Relaxed structures: BaPbZr2O6

A uniaxial stress strained BaPbZr2O6 along [110]. Positive strain is tensile. The atoms and the rest of the lattice relaxed, so that the only stress is the imposed one.

BaPbZr2O6 (P4/mmm), -1.5% uniaxial strain along [110], relaxed in LDA (VASP):
{"group": "Cmmm", "cell": {"a": 5.765, "b": 5.892, "c": 8.29}, "sites": [["Ba", "2a", 0, 0, 0], ["O", "2b", 0, 0.5, 0], ["O", "2c", 0, 0.5, 0.5], ["O", "8m", 0.25, 0.25, 0.2513], ["Pb", "2d", 0, 0, 0.5], ["Zr", "4l", 0, 0.5, 0.2526]]}

BaPbZr2O6 (P4/mmm), -3% uniaxial strain along [110], relaxed in LDA (VASP):
{"group": "Cmmm", "cell": {"a": 5.677, "b": 5.932, "c": 8.31}, "sites": [["Ba", "2a", 0, 0, 0], ["O", "2b", 0, 0.5, 0], ["O", "2c", 0, 0.5, 0.5], ["O", "8m", 0.25, 0.25, 0.2512], ["Pb", "2d", 0, 0, 0.5], ["Zr", "4l", 0, 0.5, 0.2526]]}

BaPbZr2O6 (P4/mmm), -4.5% uniaxial strain along [110], relaxed in LDA (VASP):
{"group": "Cmmm", "cell": {"a": 5.59, "b": 5.974, "c": 8.331}, "sites": [["Ba", "2a", 0, 0, 0], ["O", "2b", 0, 0.5, 0], ["O", "2c", 0, 0.5, 0.5], ["O", "8m", 0.25, 0.25, 0.2512], ["Pb", "2d", 0, 0, 0.5], ["Zr", "4l", 0, 0.5, 0.2526]]}

BaPbZr2O6 (P4/mmm), -4.5% uniaxial strain along [110], other dimensions held, relaxed in LDA (VASP):
{"group": "Cmmm", "cell": {"a": 5.59, "b": 5.853, "c": 8.271}, "sites": [["Ba", "2a", 0, 0, 0], ["O", "2b", 0, 0.5, 0], ["O", "2c", 0, 0.5, 0.5], ["O", "8m", 0.25, 0.25, 0.2511], ["Pb", "2d", 0, 0, 0.5], ["Zr", "4l", 0, 0.5, 0.2525]]}
